Relaxed structures: Ru2IrNiAl4

One point defect at a time was put into Ru2IrNiAl4: Al vacancy (14-fold site); Ir-on-Al antisite (8-fold site); Ir vacancy. The perfect cell has 32 atoms. Its lattice was held, and the atoms relaxed.

Ru2IrNiAl4 (R-3m), relaxed in r2SCAN (VASP):
{"group": "R-3m", "cell": {"a": 4.179, "c": 20.449}, "sites": [["Al", "6c", 0, 0, 0.1241], ["Al", "6c", 0, 0, 0.3745], ["Ir", "3b", 0, 0, 0.5], ["Ni", "3a", 0, 0, 0], ["Ru", "6c", 0, 0, 0.2523]]}

A neutral Al vacancy (14-fold site) in Ru2IrNiAl4 (R-3m), 32-atom cell, relaxed in r2SCAN (VASP):
{"group": "R3m", "cell": {"a": 8.359, "c": 20.449}, "sites": [["Al", "3a", 0, 0, 0.1253], ["Al", "3a", 0, 0, 0.3749], ["Al", "3a", 0, 0, 0.6255], ["Al", "9b", 0.0001, 0.5, 0.8758], ["Al", "9b", 0.0003, 0.5001, 0.3743], ["Al", "9b", 0.0043, 0.5021, 0.6243], ["Al", "9b", 0.1688, 0.3376, 0.4587], ["Ir", "3a", 0, 0, 0.4997], ["Ir", "9b", 0.1671, 0.3342, 0.8332], ["Ni", "3a", 0, 0, 0.0003], ["Ni", "9b", 0.0016, 0.5008, 0.0002], ["Ru", "3a", 0, 0, 0.2536], ["Ru", "3a", 0, 0, 0.7483], ["Ru", "9b", 0.1674, 0.3348, 0.0805], ["Ru", "9b", 0.168, 0.3359, 0.5851]]}

A neutral Al vacancy (14-fold site) in Ru2IrNiAl4 (R-3m), 32-atom cell, relaxed in PBEsol (VASP):
{"group": "R3m", "cell": {"a": 8.349, "c": 20.416}, "sites": [["Al", "3a", 0, 0, 0.1251], ["Al", "3a", 0, 0, 0.3748], ["Al", "3a", 0, 0, 0.6257], ["Al", "9b", 0.0001, 0.5001, 0.876], ["Al", "9b", 0.0003, 0.5001, 0.3741], ["Al", "9b", 0.0047, 0.5023, 0.6245], ["Al", "9b", 0.1688, 0.3376, 0.4586], ["Ir", "3a", 0, 0, 0.4998], ["Ir", "9b", 0.1669, 0.3338, 0.8332], ["Ni", "3a", 0, 0, 0.0002], ["Ni", "9b", 0.0017, 0.5008, 0.0002], ["Ru", "3a", 0, 0, 0.2533], ["Ru", "3a", 0, 0, 0.7487], ["Ru", "9b", 0.1674, 0.3348, 0.0808], ["Ru", "9b", 0.1682, 0.3365, 0.5847]]}

A neutral Ir-on-Al antisite (8-fold site) in Ru2IrNiAl4 (R-3m), 32-atom cell, relaxed in r2SCAN (VASP):
{"group": "R3m", "cell": {"a": 8.359, "c": 20.449}, "sites": [["Al", "3a", 0, 0, 0.3776], ["Al", "3a", 0, 0, 0.6246], ["Al", "3a", 0, 0, 0.8741], ["Al", "9b", 0.0009, 0.5005, 0.6237], ["Al", "9b", 0.001, 0.5005, 0.1252], ["Al", "9b", 0.0032, 0.5016, 0.8737], ["Al", "9b", 0.1667, 0.3334, 0.7092], ["Ir", "3a", 0, 0, 0.1295], ["Ir", "3a", 0, 0, 0.9985], ["Ir", "9b", 0.002, 0.501, 0.0002], ["Ni", "3a", 0, 0, 0.4998], ["Ni", "9b", 0.0076, 0.5038, 0.5003], ["Ru", "3a", 0, 0, 0.2508], ["Ru", "3a", 0, 0, 0.7517], ["Ru", "9b", 0.0008, 0.5004, 0.7512], ["Ru", "9b", 0.0014, 0.5007, 0.2476]]}

A neutral Ir-on-Al antisite (8-fold site) in Ru2IrNiAl4 (R-3m), 32-atom cell, relaxed in PBEsol (VASP):
{"group": "R3m", "cell": {"a": 8.349, "c": 20.416}, "sites": [["Al", "3a", 0, 0, 0.1245], ["Al", "3a", 0, 0, 0.3739], ["Al", "3a", 0, 0, 0.8779], ["Al", "9b", 0.001, 0.5005, 0.6254], ["Al", "9b", 0.001, 0.5005, 0.1235], ["Al", "9b", 0.0035, 0.5018, 0.3735], ["Al", "9b", 0.1667, 0.3334, 0.2094], ["Ir", "3a", 0, 0, 0.4987], ["Ir", "3a", 0, 0, 0.6295], ["Ir", "9b", 0.0023, 0.5012, 0.5003], ["Ni", "3a", 0, 0, 0], ["Ni", "9b", 0.0074, 0.5037, 0.0002], ["Ru", "3a", 0, 0, 0.2514], ["Ru", "3a", 0, 0, 0.7508], ["Ru", "9b", 0.0014, 0.5007, 0.7479], ["Ru", "9b", 0.0014, 0.5007, 0.251]]}

A neutral Ir vacancy in Ru2IrNiAl4 (R-3m), 32-atom cell, relaxed in r2SCAN (VASP):
{"group": "R-3m", "cell": {"a": 8.359, "c": 20.449}, "sites": [["Al", "6c", 0, 0, 0.1254], ["Al", "6c", 0, 0, 0.3776], ["Al", "18h", 0.0029, 0.5014, 0.3748], ["Al", "18h", 0.0079, 0.5039, 0.1254], ["Ir", "9d", 0, 0.5, 0.5], ["Ni", "3a", 0, 0, 0], ["Ni", "9e", 0, 0.5, 0], ["Ru", "6c", 0, 0, 0.2525], ["Ru", "18h", 0.0011, 0.5006, 0.7473]]}

A neutral Ir vacancy in Ru2IrNiAl4 (R-3m), 32-atom cell, relaxed in PBEsol (VASP):
{"group": "R-3m", "cell": {"a": 8.349, "c": 20.416}, "sites": [["Al", "6c", 0, 0, 0.1253], ["Al", "6c", 0, 0, 0.3777], ["Al", "18h", 0.0032, 0.5016, 0.3747], ["Al", "18h", 0.0086, 0.5043, 0.1253], ["Ir", "9d", 0, 0.5, 0.5], ["Ni", "3a", 0, 0, 0], ["Ni", "9e", 0, 0.5, 0], ["Ru", "6c", 0, 0, 0.2523], ["Ru", "18h", 0.0017, 0.5009, 0.7474]]}
